Relaxed structures: WOI3

One point defect at a time was put into WOI3: O interstitial; Cu interstitial. The perfect cell has 40 atoms. Its lattice was held, and the atoms relaxed.

WOI3 (P42/mnm), relaxed in r2SCAN+rVV10:
{"group": "P4_2/mnm", "cell": {"a": 12.524, "c": 3.782}, "sites": [["I", "4g", 0.1023, 0.8977, 0], ["I", "8i", 0.1081, 0.3329, 0], ["O", "4g", 0.1176, 0.1176, 0.5], ["W", "4f", 0.1223, 0.1223, 0]]}

WOI3 (P42/mnm), relaxed in rVV10:
{"group": "P4_2/mnm", "cell": {"a": 12.527, "c": 3.828}, "sites": [["I", "4g", 0.1046, 0.8954, 0], ["I", "8i", 0.1096, 0.3379, 0], ["O", "4g", 0.1197, 0.1197, 0.5], ["W", "4f", 0.1239, 0.1239, 0]]}

A neutral O interstitial in WOI3 (P42/mnm), 40-atom cell, relaxed in r2SCAN+rVV10:
41
Lattice="0 0 7.5645 12.5245 0 0 0 12.5245 0" pbc="T T T"
I 11.089 1.274 0.035
W 1.372 1.589 0.022
O 7.693 4.625 0.031
O 4.86 7.707 0.009
I 11.275 8.326 0.009
W 11.003 10.967 0.006
I 1.286 11.316 0.013
I 3.956 1.698 0.086
I 1.167 4.286 0.057
I 4.879 11.743 1.149
O 1.35 1.545 1.938
I 7.567 1.936 1.933
W 7.756 4.563 1.921
I 10.387 4.746 1.928
I 4.957 4.829 1.914
I 7.689 7.357 1.908
I 2.238 7.815 1.91
O 11.069 11.014 1.897
W 4.882 7.78 1.968
O 5.38 9.404 2.121
I 11.148 1.248 3.812
W 1.419 1.604 3.808
I 1.231 4.239 3.835
O 7.687 4.63 3.815
O 4.827 7.469 3.824
I 11.25 8.311 3.793
W 11.004 10.948 3.789
I 8.365 11.039 3.767
I 1.283 11.304 3.809
I 4.049 1.505 3.947
I 4.972 10.319 5.274
O 1.331 1.53 5.72
I 7.521 1.947 5.714
W 7.742 4.591 5.703
I 10.37 4.796 5.705
I 4.94 4.882 5.723
I 7.575 7.407 5.692
I 2.121 7.634 5.695
W 4.767 7.721 5.713
O 11.064 11.02 5.679
I 8.372 11.003 7.546

A neutral O interstitial in WOI3 (P42/mnm), 40-atom cell, relaxed in rVV10:
41
Lattice="0 0 7.6553 12.5266 0 0 0 12.5266 0" pbc="T T T"
I 11.067 1.289 0.008
W 1.388 1.636 0.003
I 4.016 1.74 0.014
I 1.181 4.367 0.039
O 7.713 4.599 0.045
O 4.827 7.762 0.04
I 4.912 11.712 1.173
O 1.38 1.587 1.932
O 11.059 10.977 1.902
I 7.583 1.878 1.97
W 7.771 4.545 1.957
I 10.444 4.74 1.964
I 4.929 4.816 1.964
I 7.715 7.379 1.953
I 2.166 7.833 1.959
W 4.858 7.791 2.016
O 5.387 9.429 2.236
I 11.123 1.269 3.831
W 1.442 1.627 3.836
I 11.235 8.239 3.825
W 10.997 10.922 3.82
I 8.317 11.011 3.791
I 1.321 11.281 3.831
I 1.271 4.309 3.855
O 7.704 4.605 3.876
O 4.779 7.481 3.912
I 4.109 1.496 3.959
I 4.939 10.389 5.344
O 11.056 10.983 5.729
O 1.35 1.575 5.759
I 7.537 1.886 5.792
W 7.752 4.577 5.785
I 10.421 4.787 5.783
I 4.902 4.861 5.822
I 7.596 7.439 5.784
I 2.044 7.665 5.793
W 4.73 7.759 5.803
W 11.001 10.936 7.648
I 8.331 10.976 7.614
I 1.325 11.307 7.644
I 11.262 8.252 7.653

A neutral Cu interstitial in WOI3 (P42/mnm), 40-atom cell, spin-polarized, relaxed in r2SCAN+rVV10:
41
Lattice="0 0 7.5645 12.5245 0 0 0 12.5245 0" pbc="T T T"
W 1.493 1.509 0.001
I 1.471 4.172 0.002
O 7.779 4.948 0.002
O 4.891 7.73 0.004
W 11.071 11.12 0
O 1.512 1.452 1.891
I 7.851 2.224 1.891
Cu 5.346 2.256 1.891
I 5.014 4.969 1.891
W 7.861 4.956 1.891
I 10.508 5.019 1.891
I 2.17 7.688 1.891
I 7.662 7.728 1.891
W 4.82 7.836 1.891
I 4.906 10.471 1.891
O 11.123 11.172 1.891
I 11.235 1.415 3.785
W 1.493 1.509 3.781
I 1.471 4.172 3.78
O 7.779 4.948 3.781
O 4.891 7.73 3.778
I 11.18 8.458 3.788
W 11.071 11.12 3.782
I 1.366 11.216 3.785
I 8.407 11.245 3.787
I 4.232 1.321 3.901
O 1.475 1.452 5.673
I 7.735 2.206 5.673
W 7.831 4.87 5.673
I 5.007 4.955 5.673
I 10.491 4.982 5.673
I 2.179 7.645 5.673
I 7.659 7.685 5.673
W 4.839 7.768 5.673
I 4.933 10.425 5.673
O 11.126 11.175 5.673
I 4.232 1.321 7.446
I 11.235 1.415 7.562
I 11.18 8.458 7.559
I 1.366 11.216 7.562
I 8.407 11.245 7.56

A neutral Cu interstitial in WOI3 (P42/mnm), 40-atom cell, spin-polarized, relaxed in rVV10 (doubtful):
41
Lattice="0 0 7.6553 12.5266 0 0 0 12.5266 0" pbc="T T T"
W 1.503 1.536 0.001
I 1.502 4.238 0.003
O 7.837 4.921 0.002
O 4.848 7.77 0.005
W 11.037 11.095 0
I 1.372 11.201 0
O 1.526 1.483 1.914
Cu 5.407 2.192 1.914
I 7.936 2.166 1.914
W 7.913 4.948 1.914
I 5.022 4.971 1.914
I 10.604 5.016 1.914
I 2.093 7.705 1.914
I 7.678 7.751 1.914
W 4.786 7.867 1.914
I 4.878 10.545 1.914
O 11.084 11.149 1.914
I 11.216 1.437 3.835
W 1.503 1.536 3.827
I 1.502 4.238 3.825
O 7.837 4.921 3.826
O 4.848 7.77 3.823
I 11.159 8.396 3.834
W 11.037 11.095 3.828
I 1.372 11.201 3.828
I 8.333 11.219 3.833
I 4.272 1.325 3.973
O 1.481 1.484 5.741
I 7.751 2.137 5.741
W 7.88 4.837 5.741
I 5.011 4.945 5.741
I 10.578 4.973 5.741
I 2.097 7.668 5.741
I 7.667 7.692 5.741
W 4.799 7.798 5.741
I 4.908 10.493 5.741
O 11.089 11.149 5.741
I 4.272 1.325 7.51
I 11.216 1.437 7.648
I 11.159 8.396 7.649
I 8.333 11.219 7.65
